GaSb2P3 (I-4m2)

GaSb2P3 was derived from GaAl2P3 (I-4m2; itself made from AlP by substitution) by replacing Al by Sb.

Method
We optimised the atoms and lattice with plane-wave PBE in VASP, keeping the symmetry. For comparison we relaxed it with the machine-learned potential PET-OMAD-S.

Computing times, on virtual CPUs of a shared server
Method | k-points | One run
PBE (VASP) | 10×10×10 | 3.1 min on 1 CPU
PET-OMAD-S | n/a | under 1 s on 1 CPU
One run is the wall time to compute the 6-atom cell from scratch, at fixed geometry with those k-points, plus any analysis of its bands, orbitals and charges, which differs between methods.

The cell's proportions changed by 25% as it relaxed. A machine-learned potential finds that this structure, once disturbed, distorts and gains at least 167 meV per atom. The density of states is a broadened average over interpolated bands, and can be 20% or more from the value at the Fermi level itself. The formation energy's elemental references include orthorhombic P.

Structure
data_GaSb2P3
_symmetry_space_group_name_H-M 'I-4m2'
_symmetry_Int_Tables_number 119
_cell_length_a 3.89
_cell_length_b 3.89
_cell_length_c 20.557
_cell_angle_alpha 90
_cell_angle_beta 90
_cell_angle_gamma 90
loop_
_atom_site_label
_atom_site_fract_x
_atom_site_fract_y
_atom_site_fract_z
Sb1 0 0 0.1558
P1 0 0.5 0.25
P2 0.5 0 0.0671
Ga1 0 0 0.5

Stability
At 0 K, local-orbital PBEsol in the program SIESTA finds it unstable, with imaginary vibration at the zone centre (down to 39i cm⁻¹). In PBE it is unstable against its elements.

Properties
Formation energy (eV/atom): PBE gives 0.174, PET-OMAD-S gives 0.219
Volume per atom (Å³): PBE gives 25.92, PET-OMAD-S gives 24.60
Density of states at E_F (states/eV per atom): PBE gives 0.27
Highest phonon at Γ (cm⁻¹): PET-OMAD-S gives 346

It has no band gap in PBE, and the states at the Fermi level are mainly P p and Sb p.